Relaxed structures: Ge3Si5

In Ge3Si5, every Ge atom was replaced by C or Sn. Each began in the structure of Ge3Si5, and the atoms and the lattice relaxed within its symmetry.

Ge3Si5 (R3m), relaxed in r2SCAN:
{"group": "R3m", "cell": {"a": 3.905, "c": 38.261}, "sites": [["Ge", "3a", 0, 0, 0.1257], ["Ge", "3a", 0, 0, 0.4364], ["Ge", "3a", 0, 0, 0.9378], ["Si", "3a", 0, 0, 0.1885], ["Si", "3a", 0, 0, 0.3737], ["Si", "3a", 0, 0, 0.6257], ["Si", "3a", 0, 0, 0.6872], ["Si", "3a", 0, 0, 0.8749]]}

Sn3Si5 (R3m), unstable to distortion according to a learned potential, relaxed in r2SCAN:
{"group": "R3m", "cell": {"a": 4.115, "c": 41.202}, "sites": [["Si", "3a", 0, 0, 0.1245], ["Si", "3a", 0, 0, 0.3147], ["Si", "3a", 0, 0, 0.3717], ["Si", "3a", 0, 0, 0.6316], ["Si", "3a", 0, 0, 0.8074], ["Sn", "3a", 0, 0, 0.0611], ["Sn", "3a", 0, 0, 0.5688], ["Sn", "3a", 0, 0, 0.8702]]}

Sn3Si5 (R3m), unstable to distortion according to a learned potential, relaxed in PBEsol:
{"group": "R3m", "cell": {"a": 4.096, "c": 41.111}, "sites": [["Si", "3a", 0, 0, 0.1928], ["Si", "3a", 0, 0, 0.3681], ["Si", "3a", 0, 0, 0.6284], ["Si", "3a", 0, 0, 0.6854], ["Si", "3a", 0, 0, 0.8755], ["Sn", "3a", 0, 0, 0.13], ["Sn", "3a", 0, 0, 0.431], ["Sn", "3a", 0, 0, 0.9388]]}

Sn3Si5 (R3m), unstable to distortion according to a learned potential, relaxed in HSE06:
{"group": "R3m", "cell": {"a": 4.114, "c": 41.089}, "sites": [["Si", "3a", 0, 0, 0.1245], ["Si", "3a", 0, 0, 0.3146], ["Si", "3a", 0, 0, 0.3717], ["Si", "3a", 0, 0, 0.6313], ["Si", "3a", 0, 0, 0.8077], ["Sn", "3a", 0, 0, 0.0611], ["Sn", "3a", 0, 0, 0.5685], ["Sn", "3a", 0, 0, 0.8705]]}

Sn3Si5 (R3m), held on the lattice of Ge3Si5, relaxed in r2SCAN:
{"group": "R3m", "cell": {"a": 3.906, "c": 38.244}, "sites": [["Si", "3a", 0, 0, 0.1254], ["Si", "3a", 0, 0, 0.3137], ["Si", "3a", 0, 0, 0.3718], ["Si", "3a", 0, 0, 0.6332], ["Si", "3a", 0, 0, 0.8057], ["Sn", "3a", 0, 0, 0.0613], ["Sn", "3a", 0, 0, 0.5697], ["Sn", "3a", 0, 0, 0.8692]]}

Sn3Si5 (R3m), held on the lattice of Ge3Si5, relaxed in PBEsol:
{"group": "R3m", "cell": {"a": 3.901, "c": 38.189}, "sites": [["Si", "3a", 0, 0, 0.1951], ["Si", "3a", 0, 0, 0.366], ["Si", "3a", 0, 0, 0.6283], ["Si", "3a", 0, 0, 0.6867], ["Si", "3a", 0, 0, 0.8744], ["Sn", "3a", 0, 0, 0.1313], ["Sn", "3a", 0, 0, 0.4297], ["Sn", "3a", 0, 0, 0.9386]]}

Sn3Si5 (R3m), held on the lattice of Ge3Si5, relaxed in HSE06:
{"group": "R3m", "cell": {"a": 3.907, "c": 38.264}, "sites": [["Si", "3a", 0, 0, 0.1253], ["Si", "3a", 0, 0, 0.3137], ["Si", "3a", 0, 0, 0.3718], ["Si", "3a", 0, 0, 0.6331], ["Si", "3a", 0, 0, 0.8058], ["Sn", "3a", 0, 0, 0.0613], ["Sn", "3a", 0, 0, 0.5696], ["Sn", "3a", 0, 0, 0.8694]]}
